Relaxed structures: Co2PdPtNi5

The Pd and Pt atoms of Co2PdPtNi5 were arranged in different patterns on the sites that they share. All patterns used one cell of 18 atoms with 4 of these sites, and the atoms and the lattice relaxed.

Co2PdPtNi5 (P1), spin-polarized, relaxed in r2SCAN:
18
Lattice="-5.3752 -1.8153 -0.0044 -3.567 1.8137 -5.4204 1.8074 -3.6297 -5.4167" pbc="T T T"
Ni -1.76 -1.816 -10.833
Co -3.605 -1.816 -9.082
Ni -5.304 -3.631 -9.05
Pd -3.589 -3.63 -7.187
Ni -5.397 -1.816 -7.219
Co -1.713 -1.816 -7.178
Pd -3.588 -0.001 -7.187
Ni -1.718 -3.63 -5.422
Ni -7.093 -1.816 -5.426
Ni -3.568 -1.816 -5.417
Ni -0.042 -1.815 -5.419
Ni -5.416 -0.001 -5.423
Co -5.413 -1.815 -3.666
Pt -3.557 -3.63 -3.647
Ni -1.737 -1.815 -3.629
Pt -3.556 -0.001 -3.646
Co -3.521 -1.816 -1.761
Ni -1.829 0 -1.798

Co2PdPtNi5 (started in P1), spin-polarized, relaxed in PBEsol (doubtful: it relaxed to a cell whose proportions differ from the given one's by over 8%):
{"group": "Cm", "cell": {"a": 10.723, "b": 3.57, "c": 5.697, "beta": 108.39}, "sites": [["Co", "2a", 0.119, 0, 0.6749], ["Co", "2a", 0.3825, 0.5, 0.323], ["Ni", "2a", 0.0002, 0, 0.9998], ["Ni", "2a", 0.1709, 0.5, 0.9996], ["Ni", "2a", 0.2253, 0, 0.3301], ["Ni", "2a", 0.2739, 0.5, 0.6697], ["Ni", "2a", 0.329, 0, 0.0024], ["Pd", "2a", 0.443, 0, 0.6717], ["Pt", "2a", 0.0564, 0.5, 0.3288]]}

Co2PdPtNi5 (P-1), P-1 order with 100% unlike pairs, spin-polarized, relaxed in PBEsol (doubtful: it relaxed to a cell whose proportions differ from the given one's by over 8%):
{"group": "P-1", "cell": {"a": 5.651, "b": 6.721, "c": 6.724, "alpha": 111.43, "beta": 94.95, "gamma": 114.81}, "sites": [["Co", "2i", 0.0883, 0.8532, 0.5285], ["Co", "2i", 0.4091, 0.6476, 0.9707], ["Ni", "2i", 0.0764, 0.5284, 0.1983], ["Ni", "2i", 0.2438, 0.5844, 0.5851], ["Ni", "2i", 0.2515, 0.2509, 0.2516], ["Ni", "2i", 0.2578, 0.915, 0.9128], ["Ni", "2i", 0.4235, 0.9725, 0.3028], ["Pd", "2i", 0.0784, 0.1922, 0.8662], ["Pt", "2i", 0.42, 0.3068, 0.6383]]}

Co2PdPtNi5 (P-1), P-1 order with 0% unlike pairs, spin-polarized, relaxed in r2SCAN:
{"group": "P-1", "cell": {"a": 5.677, "b": 6.74, "c": 6.765, "alpha": 111.02, "beta": 94.67, "gamma": 114.63}, "sites": [["Co", "2i", 0.1603, 0.3968, 0.2208], ["Co", "2i", 0.3375, 0.1026, 0.2791], ["Ni", "1b", 0, 0, 0.5], ["Ni", "1e", 0.5, 0.5, 0], ["Ni", "2i", 0.0079, 0.6639, 0.164], ["Ni", "2i", 0.1739, 0.7217, 0.5527], ["Ni", "2i", 0.3269, 0.7791, 0.9477], ["Ni", "2i", 0.4919, 0.835, 0.3361], ["Pd", "2i", 0.3296, 0.4429, 0.6142], ["Pt", "2i", 0.1717, 0.0592, 0.8847]]}

Co2PdPtNi5 (P-1), P-1 order with 0% unlike pairs, spin-polarized, relaxed in PBEsol (doubtful: it relaxed to a cell whose proportions differ from the given one's by over 8%):
{"group": "P-1", "cell": {"a": 5.652, "b": 6.72, "c": 6.723, "alpha": 111.42, "beta": 94.94, "gamma": 114.82}, "sites": [["Co", "2i", 0.1591, 0.3966, 0.2207], ["Co", "2i", 0.3386, 0.102, 0.2785], ["Ni", "1b", 0, 0, 0.5], ["Ni", "1e", 0.5, 0.5, 0], ["Ni", "2i", 0.0072, 0.6651, 0.1638], ["Ni", "2i", 0.1737, 0.7222, 0.5522], ["Ni", "2i", 0.3269, 0.7783, 0.9476], ["Ni", "2i", 0.4931, 0.8345, 0.3361], ["Pd", "2i", 0.3298, 0.4434, 0.6135], ["Pt", "2i", 0.1712, 0.0581, 0.8854]]}
